CdHg5Se2Te4 (C2)

CdHg5Se2Te4 was modelled from Hg3SeTe2 (I-4m2; itself made from HgTe by substitution) by replacing 16.7% of the Hg by Cd in an ordered pattern.

r2SCAN: meta-GGA DFT (our DFT code), gave the structure
PBE0: hybrid DFT (VASP), at the r2SCAN geometry
PBEsol: plane-wave DFT (our DFT code), relaxed for itself
PET-MAD-S 1.6+D3(BJ): machine-learned potential, relaxed for itself

Computing times, on virtual CPUs of a shared AMD EPYC server
Method | k-points | One run
r2SCAN (our DFT code) | 4×4×4 | 2.4 min on 2 CPUs
PBEsol (our DFT code) | 4×4×4 | 2.2 min on 1 CPU
r2SCAN+D3(BJ)-ATM (our DFT code) | 4×4×4 | 2.2 min on 1 CPU
HSE06 (VASP) | 2×2×2 | not given
PBE0 (VASP) | 2×2×2 | not given
PET-MAD-S 1.6+D3(BJ) | n/a | under 1 s on 1 CPU
One run is the wall time to compute the 12-atom cell from scratch, at fixed geometry with those k-points, plus any analysis of its bands, orbitals and charges, which differs between methods.

Spin-orbit coupling is left out of the properties listed below, though the crystal holds Hg and Te. PBE0 is a global hybrid on PBE. PBE0 typically makes a semiconductor's gap 0.5 eV too wide.

The crystal is monoclinic (C2). Its primitive cell in extended XYZ format, in Å:
12
Lattice="4.5626 0 -4.5612 -4.562 0 -4.5606 2.281 9.6215 2.2803" pbc="T T T"
Se 2.275 4.801 -4.574
Se -2.274 4.801 -4.548
Te 4.558 7.945 -2.291
Te 0.005 7.945 -2.27
Te -0.038 1.683 -6.845
Te 0.039 1.683 -2.276
Cd 2.281 3.426 -2.281
Hg -2.281 3.271 -2.28
Hg -2.281 9.615 -2.28
Hg 0 0.01 -4.561
Hg 0 6.255 0
Hg 0 6.294 -4.561

Cd has 2 Se at 2.67 and 2 Te at 2.84 Å.

At 0 K, r2SCAN finds no imaginary vibration at the zone centre.

Property | r2SCAN | PBE0 | PBEsol | PET-MAD-S 1.6+D3(BJ)
Band gap (eV) | 0.00 | 0.39 | 0.00 | n/a
Formation energy (eV/atom) | −0.279 | n/a | −0.207 | −0.271
Volume per atom (Å³) | 33.37 | n/a | 32.45 | 32.82
Bulk modulus (GPa) | n/a | n/a | 45 | 43
Shear modulus (GPa) | n/a | n/a | 14 | 12
Debye temperature from elasticity (K) | n/a | n/a | 142 | 130

It has no band gap in r2SCAN.